Relaxed structures: LaBi

Hydrostatic pressure was applied to LaBi. The atoms and the lattice relaxed at each pressure.

LaBi (P4/mmm), relaxed in r2SCAN (VASP):
{"group": "P4/mmm", "cell": {"a": 4.297, "c": 3.509}, "sites": [["Bi", "1d", 0.5, 0.5, 0.5], ["La", "1a", 0, 0, 0]]}

LaBi (P4/mmm), relaxed in PBEsol (GPAW):
{"group": "P4/mmm", "cell": {"a": 4.223, "c": 3.465}, "sites": [["Bi", "1d", 0.5, 0.5, 0.5], ["La", "1a", 0, 0, 0]]}

LaBi (P4/mmm), relaxed in WC (Quantum ESPRESSO):
{"group": "P4/mmm", "cell": {"a": 4.23, "c": 3.469}, "sites": [["Bi", "1d", 0.5, 0.5, 0.5], ["La", "1a", 0, 0, 0]]}

LaBi (P4/mmm), at 1.5 GPa, relaxed in r2SCAN (VASP):
{"group": "P4/mmm", "cell": {"a": 4.259, "c": 3.481}, "sites": [["Bi", "1d", 0.5, 0.5, 0.5], ["La", "1a", 0, 0, 0]]}

LaBi (P4/mmm), at 1.5 GPa, relaxed in PBEsol (GPAW):
{"group": "P4/mmm", "cell": {"a": 4.189, "c": 3.437}, "sites": [["Bi", "1d", 0.5, 0.5, 0.5], ["La", "1a", 0, 0, 0]]}

LaBi (P4/mmm), at 1.5 GPa, relaxed in TM (VASP):
{"group": "P4/mmm", "cell": {"a": 4.197, "c": 3.464}, "sites": [["Bi", "1d", 0.5, 0.5, 0.5], ["La", "1a", 0, 0, 0]]}

LaBi (P4/mmm), at 3 GPa, relaxed in r2SCAN (VASP):
{"group": "P4/mmm", "cell": {"a": 4.225, "c": 3.455}, "sites": [["Bi", "1d", 0.5, 0.5, 0.5], ["La", "1a", 0, 0, 0]]}

LaBi (P4/mmm), at 3 GPa, relaxed in PBEsol (GPAW):
{"group": "P4/mmm", "cell": {"a": 4.157, "c": 3.413}, "sites": [["Bi", "1d", 0.5, 0.5, 0.5], ["La", "1a", 0, 0, 0]]}

LaBi (P4/mmm), at 3 GPa, relaxed in TM (VASP):
{"group": "P4/mmm", "cell": {"a": 4.166, "c": 3.438}, "sites": [["Bi", "1d", 0.5, 0.5, 0.5], ["La", "1a", 0, 0, 0]]}

LaBi (P4/mmm), at 4.5 GPa, relaxed in r2SCAN (VASP):
{"group": "P4/mmm", "cell": {"a": 4.195, "c": 3.431}, "sites": [["Bi", "1d", 0.5, 0.5, 0.5], ["La", "1a", 0, 0, 0]]}

LaBi (P4/mmm), at 4.5 GPa, relaxed in PBEsol (GPAW):
{"group": "P4/mmm", "cell": {"a": 4.129, "c": 3.39}, "sites": [["Bi", "1d", 0.5, 0.5, 0.5], ["La", "1a", 0, 0, 0]]}

LaBi (P4/mmm), at 4.5 GPa, relaxed in TM (VASP):
{"group": "P4/mmm", "cell": {"a": 4.138, "c": 3.414}, "sites": [["Bi", "1d", 0.5, 0.5, 0.5], ["La", "1a", 0, 0, 0]]}

LaBi (P4/mmm), at 6 GPa, relaxed in r2SCAN (VASP):
{"group": "P4/mmm", "cell": {"a": 4.167, "c": 3.409}, "sites": [["Bi", "1d", 0.5, 0.5, 0.5], ["La", "1a", 0, 0, 0]]}

LaBi (P4/mmm), at 6 GPa, relaxed in PBEsol (GPAW):
{"group": "P4/mmm", "cell": {"a": 4.103, "c": 3.369}, "sites": [["Bi", "1d", 0.5, 0.5, 0.5], ["La", "1a", 0, 0, 0]]}

LaBi (P4/mmm), at 6 GPa, relaxed in WC (Quantum ESPRESSO):
{"group": "P4/mmm", "cell": {"a": 4.11, "c": 3.374}, "sites": [["Bi", "1d", 0.5, 0.5, 0.5], ["La", "1a", 0, 0, 0]]}

LaBi (P4/mmm), at 6 GPa, relaxed in TM (VASP):
{"group": "P4/mmm", "cell": {"a": 4.112, "c": 3.392}, "sites": [["Bi", "1d", 0.5, 0.5, 0.5], ["La", "1a", 0, 0, 0]]}
